Relaxed structures: Sn2NiF6

In a sheet of Sn2NiF6, one Ni atom in 4 was replaced by Cr, Ga or Pt. All runs used one cell of 36 atoms, in which the atoms and the in-plane lattice relaxed.

A sheet of Sn2NiF6, spin-polarized, relaxed in r2SCAN (our DFT code):
36
Lattice="11.7229 0 0 -5.8614 10.1523 0 0 0 14.8104" pbc="T T F"
F 4.135 0.61 6.528
F 9.997 0.61 6.528
F 1.392 1.19 6.528
F 7.253 1.19 6.528
F 3.265 3.276 6.528
F 9.127 3.276 6.528
F 1.205 5.687 6.528
F 7.066 5.687 6.528
F -1.539 6.266 6.528
F 4.322 6.266 6.528
F 0.334 8.352 6.528
F 6.196 8.352 6.528
Sn 0 3.384 6.792
Sn 5.861 3.384 6.792
Sn -2.931 8.46 6.792
Sn 2.931 8.46 6.792
Ni 0 0 7.405
Ni 5.861 0 7.405
Ni -2.931 5.076 7.405
Ni 2.931 5.076 7.405
Sn 2.931 1.692 8.019
Sn 8.792 1.692 8.019
Sn 0 6.768 8.019
Sn 5.861 6.768 8.019
F -0.334 1.8 8.283
F 5.527 1.8 8.283
F 1.539 3.886 8.283
F 7.4 3.886 8.283
F -1.205 4.466 8.283
F 4.657 4.466 8.283
F -3.265 6.876 8.283
F 2.596 6.876 8.283
F -1.392 8.963 8.283
F 4.47 8.963 8.283
F -4.135 9.542 8.283
F 1.726 9.542 8.283

A sheet of Sn2NiF6, spin-polarized, relaxed in PBEsol (our DFT code):
36
Lattice="11.6149 0 0 -5.8074 10.0588 0 0 0 14.8104" pbc="T T F"
F 4.087 0.553 6.505
F 9.895 0.553 6.505
F 1.339 1.213 6.505
F 7.146 1.213 6.505
F 3.285 3.263 6.505
F 9.092 3.263 6.505
F 1.184 5.582 6.505
F 6.991 5.582 6.505
F -1.565 6.243 6.505
F 4.243 6.243 6.505
F 0.381 8.293 6.505
F 6.189 8.293 6.505
Sn 0 3.353 6.764
Sn 5.807 3.353 6.764
Sn -2.904 8.382 6.764
Sn 2.904 8.382 6.764
Ni 0 0 7.405
Ni 5.807 0 7.405
Ni -2.904 5.029 7.405
Ni 2.904 5.029 7.405
Sn 2.904 1.676 8.046
Sn 8.711 1.676 8.046
Sn 0 6.706 8.046
Sn 5.807 6.706 8.046
F -0.381 1.766 8.305
F 5.426 1.766 8.305
F 1.565 3.816 8.305
F 7.372 3.816 8.305
F -1.184 4.476 8.305
F 4.624 4.476 8.305
F -3.285 6.795 8.305
F 2.523 6.795 8.305
F -1.339 8.846 8.305
F 4.469 8.846 8.305
F -4.087 9.506 8.305
F 1.72 9.506 8.305

A sheet of Sn2NiF6, spin-polarized, relaxed in r2SCAN+rVV10 (our DFT code):
36
Lattice="11.6364 0 0 -5.8182 10.0774 0 0 0 14.8104" pbc="T T F"
F 4.1 0.608 6.527
F 9.918 0.608 6.527
F 1.386 1.184 6.527
F 7.204 1.184 6.527
F 3.241 3.247 6.527
F 9.059 3.247 6.527
F 1.191 5.647 6.527
F 7.009 5.647 6.527
F -1.523 6.222 6.527
F 4.295 6.222 6.527
F 0.332 8.285 6.527
F 6.15 8.285 6.527
Sn 0 3.359 6.77
Sn 5.818 3.359 6.77
Sn -2.909 8.398 6.77
Sn 2.909 8.398 6.77
Ni 0 0 7.405
Ni 5.818 0 7.405
Ni -2.909 5.039 7.405
Ni 2.909 5.039 7.405
Sn 2.909 1.68 8.04
Sn 8.727 1.68 8.04
Sn 0 6.718 8.04
Sn 5.818 6.718 8.04
F -0.332 1.792 8.283
F 5.486 1.792 8.283
F 1.523 3.855 8.283
F 7.341 3.855 8.283
F -1.191 4.43 8.283
F 4.627 4.43 8.283
F -3.241 6.831 8.283
F 2.577 6.831 8.283
F -1.386 8.894 8.283
F 4.432 8.894 8.283
F -4.1 9.469 8.283
F 1.718 9.469 8.283

A sheet of Sn2NiF6, spin-polarized, relaxed in HSE06 (VASP):
36
Lattice="11.8383 0 0 -5.9191 10.2522 0 0 0 14.8104" pbc="T T F"
F 4.173 0.588 6.522
F 10.092 0.588 6.522
F 1.382 1.218 6.522
F 7.301 1.218 6.522
F 3.324 3.32 6.522
F 9.243 3.32 6.522
F 1.214 5.714 6.522
F 7.133 5.714 6.522
F -1.578 6.344 6.522
F 4.342 6.344 6.522
F 0.364 8.446 6.522
F 6.283 8.446 6.522
Sn 0 3.417 6.813
Sn 5.919 3.417 6.813
Sn -2.96 8.544 6.813
Sn 2.96 8.544 6.813
Ni 0 0 7.405
Ni 5.919 0 7.405
Ni -2.96 5.126 7.405
Ni 2.96 5.126 7.405
Sn 2.96 1.709 7.998
Sn 8.879 1.709 7.998
Sn 0 6.835 7.998
Sn 5.919 6.835 7.998
F -0.364 1.806 8.289
F 5.555 1.806 8.289
F 1.578 3.908 8.289
F 7.497 3.908 8.289
F -1.214 4.538 8.289
F 4.706 4.538 8.289
F -3.324 6.932 8.289
F 2.596 6.932 8.289
F -1.382 9.034 8.289
F 4.537 9.034 8.289
F -4.173 9.664 8.289
F 1.746 9.664 8.289

Cr substituting for Ni in a sheet of Sn2NiF6, 1 in 4, spin-polarized, relaxed in r2SCAN (our DFT code):
36
Lattice="11.8596 0.0065 0 -5.9242 10.2695 0 0 0 14.8104" pbc="T T F"
F 10.392 0.815 6.448
F 5.97 8.6 6.446
F 4.194 0.373 6.482
F 1.437 0.869 6.452
F 7.49 1.427 6.469
F 3.407 3.087 6.478
Sn 5.935 3.425 6.519
F 9.439 3.455 6.473
F 6.905 5.779 6.472
F 4.162 6.446 6.47
F 1.102 5.691 6.741
F -1.546 6.471 6.742
F 0.455 8.376 6.744
Sn 0.167 3.48 6.873
Sn -2.996 8.387 6.871
Sn 2.84 8.675 6.866
Ni -2.962 5.134 7.398
Ni 2.968 5.137 7.398
Cr -5.924 10.268 7.398
Ni 0.006 10.272 7.398
Sn 3.096 1.599 7.93
Sn 8.933 1.887 7.924
Sn 5.769 6.794 7.922
F 5.481 1.897 8.051
F 7.482 3.803 8.053
F 4.834 4.583 8.054
F -0.033 1.674 8.349
F 1.775 3.827 8.325
F -0.969 4.494 8.324
F -3.502 6.819 8.322
Sn 0.001 6.849 8.276
F 2.529 7.187 8.318
F -1.553 8.847 8.326
F 4.5 9.405 8.343
F -4.456 9.458 8.347
F 1.743 9.901 8.313

Cr substituting for Ni in a sheet of Sn2NiF6, 1 in 4, spin-polarized, relaxed in PBEsol (our DFT code):
36
Lattice="11.7595 0.0079 0 -5.8729 10.1796 0 0 0 14.8104" pbc="T T F"
F 10.275 0.74 6.431
F 1.379 0.918 6.432
F 7.379 1.417 6.444
F 3.401 3.107 6.45
F 6.869 5.685 6.445
F 5.993 8.534 6.431
F 4.149 0.34 6.468
Sn 5.885 3.396 6.532
F 9.395 3.433 6.463
F 4.105 6.412 6.457
F 1.104 5.613 6.688
F -1.564 6.422 6.691
F 0.475 8.329 6.692
Sn -2.951 8.355 6.85
Sn 2.843 8.56 6.849
Sn 0.121 3.45 6.853
Ni -2.936 5.089 7.398
Ni 2.944 5.093 7.398
Cr -5.872 10.178 7.398
Ni 0.007 10.182 7.398
Sn 3.044 1.626 7.946
Sn 8.838 1.83 7.945
Sn 5.767 6.736 7.942
F 5.413 1.857 8.103
F 7.451 3.764 8.104
F 4.783 4.572 8.108
F 1.782 3.773 8.338
F -3.508 6.752 8.332
Sn 0.002 6.79 8.263
F 2.486 7.078 8.345
F 1.738 9.845 8.327
F -0.105 1.651 8.364
F -0.981 4.501 8.35
F -1.492 8.769 8.351
F 4.509 9.268 8.363
F -4.388 9.446 8.364

Ga substituting for Ni in a sheet of Sn2NiF6, 1 in 4, spin-polarized, relaxed in r2SCAN (our DFT code):
36
Lattice="11.8506 0 0 -5.9253 10.2629 0 0 0 14.8104" pbc="T T F"
F 1.42 0.849 6.444
F 10.405 0.805 6.444
F 5.951 8.609 6.444
F 4.197 0.372 6.474
F 7.48 1.405 6.476
F 3.402 3.082 6.476
Sn 5.925 3.421 6.524
F 9.43 3.448 6.474
F 6.894 5.775 6.476
F 4.149 6.442 6.474
F 1.096 5.685 6.753
F -1.55 6.471 6.753
F 0.454 8.369 6.753
Sn 0.169 3.47 6.888
Sn -3.005 8.382 6.888
Sn 2.836 8.674 6.888
Ga 0 0 7.405
Ni 5.925 0 7.405
Ni -2.963 5.131 7.405
Ni 2.963 5.131 7.405
Sn 3.09 1.589 7.922
Sn 8.93 1.881 7.922
Sn 5.756 6.793 7.922
F 5.472 1.893 8.057
F 7.475 3.792 8.057
F 4.829 4.578 8.057
F 1.776 3.82 8.336
F -0.968 4.488 8.334
F -3.505 6.815 8.336
Sn 0 6.842 8.286
F 2.523 7.181 8.334
F -1.555 8.858 8.334
F 1.729 9.891 8.336
F -0.026 1.654 8.367
F 4.506 9.414 8.367
F -4.48 9.458 8.367

Ga substituting for Ni in a sheet of Sn2NiF6, 1 in 4, spin-polarized, relaxed in PBEsol (our DFT code):
36
Lattice="11.7659 0 0 -5.8829 10.1895 0 0 0 14.8104" pbc="T T F"
F 10.295 0.74 6.421
F 1.376 0.904 6.421
F 5.978 8.546 6.421
F 4.159 0.335 6.465
F 7.375 1.4 6.451
F 3.408 3.103 6.451
Sn 5.883 3.397 6.537
F 9.396 3.434 6.465
F 6.866 5.687 6.451
F 4.094 6.42 6.465
F 1.095 5.612 6.703
F -1.571 6.435 6.703
F 0.476 8.332 6.703
Sn 0.122 3.445 6.872
Sn -2.96 8.361 6.872
Sn 2.838 8.573 6.872
Ga 0 0 7.405
Ni 5.883 0 7.405
Ni -2.941 5.095 7.405
Ni 2.941 5.095 7.405
Sn 3.045 1.617 7.938
Sn 8.843 1.829 7.938
Sn 5.76 6.744 7.938
F 5.407 1.857 8.108
F 7.454 3.754 8.108
F 4.788 4.578 8.108
F 1.789 3.77 8.346
F -3.513 6.755 8.346
Sn 0 6.793 8.273
F 1.724 9.854 8.346
F -0.095 1.644 8.39
F -0.983 4.503 8.359
F 2.475 7.087 8.359
F -1.492 8.79 8.359
F 4.507 9.285 8.39
F -4.412 9.45 8.39

Ga substituting for Ni in a sheet of Sn2NiF6, 1 in 4, spin-polarized, relaxed in HSE06 (our DFT code):
36
Lattice="12.0718 0 0 -6.0359 10.4545 0 0 0 14.8104" pbc="T T F"
F 1.434 0.825 6.437
F 10.64 0.829 6.437
F 7.677 1.51 6.409
F 3.505 3.051 6.409
F 6.926 5.894 6.409
F 6.034 8.8 6.437
F 4.294 0.287 6.482
Sn 6.036 3.485 6.508
F 9.676 3.576 6.482
F 4.137 6.592 6.482
F 1.138 5.785 6.817
F -1.595 6.576 6.817
F 0.457 8.548 6.817
Sn 0.207 3.526 6.972
Sn -3.086 8.512 6.972
Sn 2.879 8.871 6.972
Ga 0 0 7.405
Ni 6.036 0 7.405
Ni -3.018 5.227 7.405
Ni 3.018 5.227 7.405
Sn 3.157 1.584 7.838
Sn 9.122 1.942 7.838
Sn 5.829 6.929 7.838
F 5.579 1.907 7.994
F 7.631 3.878 7.994
F 4.898 4.669 7.994
F 1.899 3.862 8.329
F -3.64 6.879 8.329
Sn 0 6.97 8.302
F 1.741 10.168 8.329
F 0.002 1.655 8.373
F -0.89 4.561 8.401
F 2.531 7.403 8.401
F -1.641 8.945 8.401
F -4.604 9.625 8.373
F 4.602 9.629 8.373

Pt substituting for Ni in a sheet of Sn2NiF6, 1 in 4, spin-polarized, relaxed in r2SCAN (our DFT code):
36
Lattice="11.8833 0 0 -5.9417 10.2913 0 0 0 14.8104" pbc="T T F"
F 1.237 5.768 6.482
F -1.565 6.337 6.482
F 0.328 8.478 6.482
F 9.892 0.551 6.592
F 4.199 0.653 6.581
F 7.291 1.245 6.555
F 1.473 1.449 6.592
F 9.218 3.309 6.581
F 3.375 3.355 6.555
F 7.16 5.691 6.555
F 4.408 6.329 6.581
F 6.46 8.291 6.592
Sn -0.01 3.518 6.75
Sn -2.89 8.541 6.75
Sn 2.9 8.523 6.75
Sn 5.942 3.43 6.843
Pt 0 0 7.405
Ni 5.942 0 7.405
Ni -2.971 5.146 7.405
Ni 2.971 5.146 7.405
Sn 0 6.861 7.967
Sn 3.042 1.768 8.061
Sn 8.831 1.75 8.061
Sn 5.952 6.773 8.061
F -0.518 2 8.219
F 1.534 3.963 8.229
F -3.277 6.982 8.229
F 4.469 8.843 8.219
F 1.743 9.638 8.229
F -3.951 9.74 8.219
F 5.613 1.813 8.328
F 7.507 3.955 8.328
F 4.705 4.524 8.328
F -1.218 4.6 8.256
F 2.567 6.937 8.256
F -1.349 9.046 8.256

Pt substituting for Ni in a sheet of Sn2NiF6, 1 in 4, spin-polarized, relaxed in PBEsol (our DFT code):
36
Lattice="11.7834 0 0 -5.8917 10.2047 0 0 0 14.8104" pbc="T T F"
F 7.19 1.263 6.519
F 3.391 3.347 6.519
F 7.095 5.595 6.519
F 1.228 5.675 6.467
F -1.591 6.304 6.467
F 0.363 8.43 6.467
F 9.808 0.506 6.558
F 4.157 0.595 6.556
F 1.426 1.458 6.558
F 9.19 3.303 6.556
F 4.328 6.307 6.556
F 6.441 8.241 6.558
Sn -0.017 3.491 6.741
Sn 2.877 8.445 6.741
Sn -2.86 8.474 6.741
Sn 5.892 3.402 6.812
Pt 0 0 7.405
Ni 5.892 0 7.405
Ni -2.946 5.102 7.405
Ni 2.946 5.102 7.405
Sn 0 6.803 7.999
Sn 8.752 1.731 8.069
Sn 3.015 1.76 8.069
Sn 5.909 6.714 8.069
F 5.528 1.774 8.344
F -0.549 1.964 8.253
F 1.564 3.897 8.254
F 7.483 3.901 8.344
F 4.664 4.53 8.344
F -1.203 4.61 8.291
F -3.298 6.902 8.254
F 2.501 6.858 8.291
F 4.466 8.747 8.253
F -1.298 8.942 8.291
F 1.735 9.61 8.254
F -3.916 9.698 8.253

Pt substituting for Ni in a sheet of Sn2NiF6, 1 in 4, spin-polarized, relaxed in r2SCAN+rVV10 (our DFT code):
36
Lattice="11.7985 0 0 -5.8992 10.2178 0 0 0 14.8104" pbc="T T F"
F 1.221 5.725 6.486
F -1.552 6.298 6.486
F 0.331 8.412 6.486
F 9.813 0.547 6.592
F 4.162 0.646 6.583
F 7.239 1.244 6.554
F 1.466 1.446 6.592
F 3.357 3.326 6.554
F 9.158 3.281 6.583
F 7.102 5.647 6.554
F 4.378 6.29 6.583
F 6.418 8.225 6.592
Sn -0.01 3.494 6.728
Sn -2.868 8.48 6.728
Sn 2.879 8.462 6.728
Sn 5.899 3.406 6.814
Pt 0 0 7.405
Ni 5.899 0 7.405
Ni -2.95 5.109 7.405
Ni 2.95 5.109 7.405
Sn 0 6.812 7.997
Sn 8.768 1.738 8.082
Sn 3.021 1.756 8.082
Sn 5.91 6.724 8.082
F -0.519 1.993 8.218
F 1.521 3.928 8.228
F -3.258 6.937 8.228
F 4.433 8.772 8.218
F 1.737 9.571 8.228
F -3.914 9.671 8.218
F 5.568 1.805 8.325
F 7.451 3.92 8.325
F 4.679 4.493 8.325
F -1.202 4.57 8.257
F 2.542 6.891 8.257
F -1.34 8.974 8.257

Pt substituting for Ni in a sheet of Sn2NiF6, 1 in 4, spin-polarized, relaxed in HSE06 (our DFT code):
36
Lattice="12.0381 0 0 -6.019 10.4253 0 0 0 14.8104" pbc="T T F"
F 7.374 1.258 6.55
F 3.421 3.41 6.55
F 1.262 5.829 6.474
F 7.261 5.757 6.55
F -1.602 6.418 6.474
F 0.34 8.604 6.474
F 4.261 0.646 6.574
F 10.049 0.554 6.579
F 1.475 1.446 6.579
F 9.348 3.367 6.574
F 4.448 6.412 6.574
F 6.534 8.426 6.579
Sn -0.013 3.557 6.805
Sn 2.945 8.635 6.805
Sn -2.932 8.658 6.805
Sn 6.019 3.475 6.907
Pt 0 0 7.405
Ni 6.019 0 7.405
Ni -3.01 5.213 7.405
Ni 3.01 5.213 7.405
Sn 0 6.95 7.903
Sn 3.074 1.79 8.006
Sn 8.951 1.767 8.006
Sn 6.032 6.868 8.006
F -0.515 2 8.231
F 1.571 4.013 8.236
F -3.329 7.058 8.236
F 4.545 8.98 8.231
F 1.758 9.779 8.236
F -4.03 9.871 8.231
F 5.679 1.822 8.336
F 7.621 4.008 8.336
F 4.757 4.596 8.336
F -1.242 4.668 8.26
F 2.598 7.016 8.26
F -1.355 9.167 8.26
